Hf5TiIn2 (C222)

Hf5TiIn2 was built from Ti3In (I4/mmm) by replacing 83.3% of the Ti by Hf in an ordered pattern.

Structure relaxed by r2SCAN in a DFT program. Relaxed separately: the hybrid HSE06, PBEsol and the machine-learned potential PET-OMAD-S.

Computing times, on virtual CPUs of a shared AMD EPYC server
Method | k-points | One run
r2SCAN | 7×7×6 | 2.3 min on 1 CPU
PBEsol | 7×7×6 | 1.8 min on 1 CPU
r2SCAN+D3(BJ)-ATM | 7×7×6 | 91 s on 1 CPU
HSE06 | 6×6×5 | 75 s on 8 CPUs
PET-OMAD-S | n/a | under 1 s on 1 CPU
One run is the wall time to compute the 8-atom cell from scratch, at fixed geometry with those k-points, plus any analysis of its bands, orbitals and charges, which differs between methods.

HSE06 tends to make a metal's bands too wide and its moments too large, so a GGA is often nearer to measurement. The density of states is a broadened average over interpolated bands, and can be 20% or more from the value at the Fermi level itself. A review of the runs doubts the density of states, as the average over energy may be far from the value at the Fermi level itself, and can even change the other way.

The crystal is orthorhombic, C222 (No. 21), with a = 6.042 Å, b = 9.293 Å, c = 6.040 Å. Its sites are Hf 4k (1/4, 1/4, 0.748), 2a (0, 0, 0), 2c (0, 1/2, 1/2), 2b (0, 1/2, 0); Ti 2d (0, 0, 1/2); In 4k (1/4, 1/4, 0.253).

At 0 K, r2SCAN finds no imaginary vibration at the zone centre. Its r2SCAN energy of mixing from Ti3In and Hf3In in the I4/mmm structure is +15 meV/atom.

Property | r2SCAN | HSE06 | PBEsol | PET-OMAD-S
Formation energy (eV/atom) | −0.169 | −0.142 | −0.157 | −0.157
Volume per atom (Å³) | 21.20 | 21.44 | 20.54 | 20.60
Bulk modulus (GPa) | n/a | n/a | 113 | 103
Density of states within 0.4 eV of E_F (states/eV per atom) | 0.81 | 0.62 | 0.88 | n/a
Shear modulus (GPa) | n/a | n/a | 62 | 50
Debye temperature from elasticity (K) | n/a | n/a | 277 | 248

It has no band gap in r2SCAN, and the states at the Fermi level are mainly Hf d and Ti d. It has none in HSE06 either.